Relaxed structures: V2MoReS8

A uniaxial stress strained a sheet of V2MoReS8 in its plane, at right angles to a shortest lattice vector. Positive strain is tensile. The atoms and the rest of the lattice relaxed, so that the only stress is the imposed one.

A sheet of V2MoReS8, +1.5% uniaxial strain in its plane, at right angles to a shortest lattice vector, relaxed in PBE (GPAW):
12
Lattice="-5.5826 -3.1514 0 5.5826 -3.1514 0 0 0 16.2476" pbc="T T F"
S -0.957 -4.737 6.605
S -3.708 -3.151 6.634
S 1.896 -3.151 6.613
S -0.957 -1.565 6.605
V 2.784 -4.713 8.124
Re -5.58 -3.151 8.124
Mo 0.022 -3.151 8.124
V 2.784 -1.59 8.124
S -0.957 -4.737 9.642
S -3.708 -3.151 9.614
S 1.896 -3.151 9.634
S -0.957 -1.565 9.642

A sheet of V2MoReS8, +3% uniaxial strain in its plane, at right angles to a shortest lattice vector, relaxed in PBE (GPAW):
12
Lattice="-5.6651 -3.1419 0 5.6651 -3.1419 0 0 0 16.2476" pbc="T T F"
S -0.972 -4.722 6.612
S -3.769 -3.142 6.64
S 1.924 -3.142 6.619
S -0.972 -1.562 6.612
V 2.828 -4.7 8.124
Re -5.661 -3.142 8.124
Mo 0.028 -3.142 8.124
V 2.828 -1.584 8.124
S -0.972 -4.722 9.636
S -3.769 -3.142 9.607
S 1.924 -3.142 9.628
S -0.972 -1.562 9.636

A sheet of V2MoReS8, +4.5% uniaxial strain in its plane, at right angles to a shortest lattice vector, relaxed in PBE (GPAW):
12
Lattice="-5.7476 -3.1329 0 5.7476 -3.1329 0 0 0 16.2476" pbc="T T F"
S -0.986 -4.707 6.618
S -3.829 -3.133 6.646
S 1.951 -3.133 6.625
S -0.986 -1.558 6.618
V 2.872 -4.688 8.124
Re -5.742 -3.133 8.124
Mo 0.034 -3.133 8.124
V 2.872 -1.578 8.124
S -0.986 -4.707 9.629
S -3.829 -3.133 9.601
S 1.951 -3.133 9.622
S -0.986 -1.558 9.629

A sheet of V2MoReS8, +4.5% uniaxial strain in its plane, at right angles to a shortest lattice vector, other dimensions held, relaxed in PBE (GPAW):
12
Lattice="-5.7476 -3.1617 0 5.7476 -3.1617 0 0 0 16.2476" pbc="T T F"
S -0.984 -4.752 6.623
S 1.951 -3.162 6.63
S -0.984 -1.571 6.623
S -3.828 -3.162 6.65
V 2.87 -4.731 8.124
Re -5.743 -3.162 8.124
Mo 0.03 -3.162 8.124
V 2.87 -1.592 8.124
S -0.984 -4.752 9.625
S -3.828 -3.162 9.597
S 1.951 -3.162 9.617
S -0.984 -1.571 9.625
